Relaxed structures: Au2Cu8Si

Films of Au2Cu8Si with (100) faces were cut to different thicknesses. Each has the bulk's composition, and bare surfaces. Indices refer to the conventional cell of the ordered crystal (C2/m). The in-plane lattice was held at the bulk's, and all atoms relaxed.

Au2Cu8Si (C2/m), relaxed in PBEsol:
{"group": "C2/m", "cell": {"a": 13.217, "b": 3.727, "c": 5.827, "beta": 106.3}, "sites": [["Au", "4i", 0.221, 0.5, 0.6462], ["Cu", "4i", 0.0381, 0.5, 0.7275], ["Cu", "4i", 0.0841, 0, 0.4372], ["Cu", "4i", 0.1325, 0.5, 0.1651], ["Cu", "4i", 0.1708, 0, 0.905], ["Si", "2a", 0, 0, 0]]}

The (100) surface of Au2Cu8Si (C2/m), 6.3 Å film, relaxed in r2SCAN:
11
Lattice="3.7506 0 0 0 5.8521 0 0 0 18.6062" pbc="T T F"
Au 0 4.755 6.555
Cu 1.875 0.632 7.242
Cu 0 2.336 7.696
Cu 1.875 4.041 8.205
Cu 0 0.096 8.799
Si 1.875 1.862 9.303
Cu 0 3.628 9.807
Cu 1.875 5.536 10.401
Cu 0 1.389 10.91
Cu 1.875 3.092 11.364
Au 0 4.821 12.051

The (100) surface of Au2Cu8Si (C2/m), 6.3 Å film, relaxed in PBEsol:
11
Lattice="3.727 0 0 0 5.8275 0 0 0 18.6062" pbc="T T F"
Au 0 4.742 6.569
Cu 1.863 0.633 7.241
Cu 0 2.328 7.674
Cu 1.863 4.027 8.203
Cu 0 0.102 8.807
Si 1.863 1.854 9.303
Cu 0 3.607 9.799
Cu 1.863 5.509 10.403
Cu 0 1.38 10.932
Cu 1.863 3.075 11.365
Au 0 4.794 12.037

The (100) surface of Au2Cu8Si (C2/m), 12.7 Å film, relaxed in r2SCAN:
22
Lattice="3.7506 0 0 0 5.8521 0 0 0 24.9484" pbc="T T F"
Au 0 4.771 6.535
Cu 1.875 0.627 7.247
Cu 0 2.342 7.669
Cu 1.875 4.038 8.178
Cu 0 0.117 8.808
Si 1.875 1.872 9.283
Cu 0 3.628 9.804
Cu 1.875 5.461 10.335
Cu 0 1.401 10.953
Cu 1.875 3.053 11.469
Au 0 4.759 12.119
Au 1.875 0.828 12.829
Cu 0 2.533 13.48
Cu 1.875 4.185 13.995
Cu 0 0.126 14.613
Cu 1.875 1.958 15.145
Si 0 3.714 15.665
Cu 1.875 5.469 16.14
Cu 0 1.549 16.771
Cu 1.875 3.245 17.279
Cu 0 4.959 17.701
Au 1.875 0.815 18.414

The (100) surface of Au2Cu8Si (C2/m), 12.7 Å film, relaxed in PBEsol:
22
Lattice="3.727 0 0 0 5.8275 0 0 0 24.9484" pbc="T T F"
Au 0 4.76 6.566
Cu 1.863 0.635 7.263
Cu 0 2.339 7.673
Cu 1.863 4.026 8.192
Cu 0 0.121 8.826
Si 1.863 1.869 9.305
Cu 0 3.615 9.817
Cu 1.863 5.432 10.352
Cu 0 1.396 10.969
Cu 1.863 3.044 11.487
Au 0 4.745 12.124
Au 1.863 0.818 12.824
Cu 0 2.519 13.462
Cu 1.863 4.167 13.979
Cu 0 0.131 14.597
Cu 1.863 1.948 15.132
Si 0 3.694 15.643
Cu 1.863 5.441 16.122
Cu 0 1.536 16.756
Cu 1.863 3.224 17.275
Cu 0 4.927 17.685
Au 1.863 0.803 18.383

The (100) surface of Au2Cu8Si (C2/m), 19.0 Å film, relaxed in r2SCAN:
33
Lattice="3.7506 0 0 0 5.8521 0 0 0 31.2905" pbc="T T F"
Au 0 4.77 6.521
Cu 1.875 0.624 7.228
Cu 0 2.34 7.652
Cu 1.875 4.031 8.163
Cu 0 0.119 8.794
Si 1.875 1.864 9.261
Cu 0 3.622 9.785
Cu 1.875 5.462 10.322
Cu 0 1.396 10.94
Cu 1.875 3.05 11.445
Au 0 4.756 12.095
Au 1.875 0.835 12.825
Cu 0 2.53 13.476
Cu 1.875 4.194 13.962
Cu 0 0.115 14.58
Cu 1.875 1.99 15.162
Si 0 3.724 15.645
Cu 1.875 5.458 16.129
Cu 0 1.481 16.711
Cu 1.875 3.254 17.329
Cu 0 4.918 17.814
Au 1.875 0.761 18.466
Au 0 2.693 19.196
Cu 1.875 4.398 19.846
Cu 0 0.201 20.351
Cu 1.875 1.986 20.969
Cu 0 3.826 21.506
Si 1.875 5.584 22.029
Cu 0 1.478 22.496
Cu 1.875 3.417 23.127
Cu 0 5.108 23.639
Cu 1.875 0.973 24.062
Au 0 2.678 24.769

The (100) surface of Au2Cu8Si (C2/m), 19.0 Å film, relaxed in PBEsol:
33
Lattice="3.727 0 0 0 5.8275 0 0 0 31.2905" pbc="T T F"
Au 0 4.78 6.56
Cu 1.863 0.653 7.252
Cu 0 2.359 7.661
Cu 1.863 4.042 8.184
Cu 0 0.145 8.821
Si 1.863 1.882 9.292
Cu 0 3.629 9.805
Cu 1.863 5.453 10.347
Cu 0 1.408 10.966
Cu 1.863 3.057 11.474
Au 0 4.756 12.111
Au 1.863 0.838 12.829
Cu 0 2.529 13.472
Cu 1.863 4.186 13.963
Cu 0 0.125 14.578
Cu 1.863 1.981 15.158
Si 0 3.708 15.645
Cu 1.863 5.436 16.132
Cu 0 1.464 16.713
Cu 1.863 3.231 17.328
Cu 0 4.888 17.819
Au 1.863 0.752 18.461
Au 0 2.661 19.179
Cu 1.863 4.36 19.817
Cu 0 0.181 20.324
Cu 1.863 1.964 20.944
Cu 0 3.788 21.485
Si 1.863 5.535 21.999
Cu 0 1.445 22.47
Cu 1.863 3.375 23.107
Cu 0 5.058 23.63
Cu 1.863 0.936 24.039
Au 0 2.637 24.731
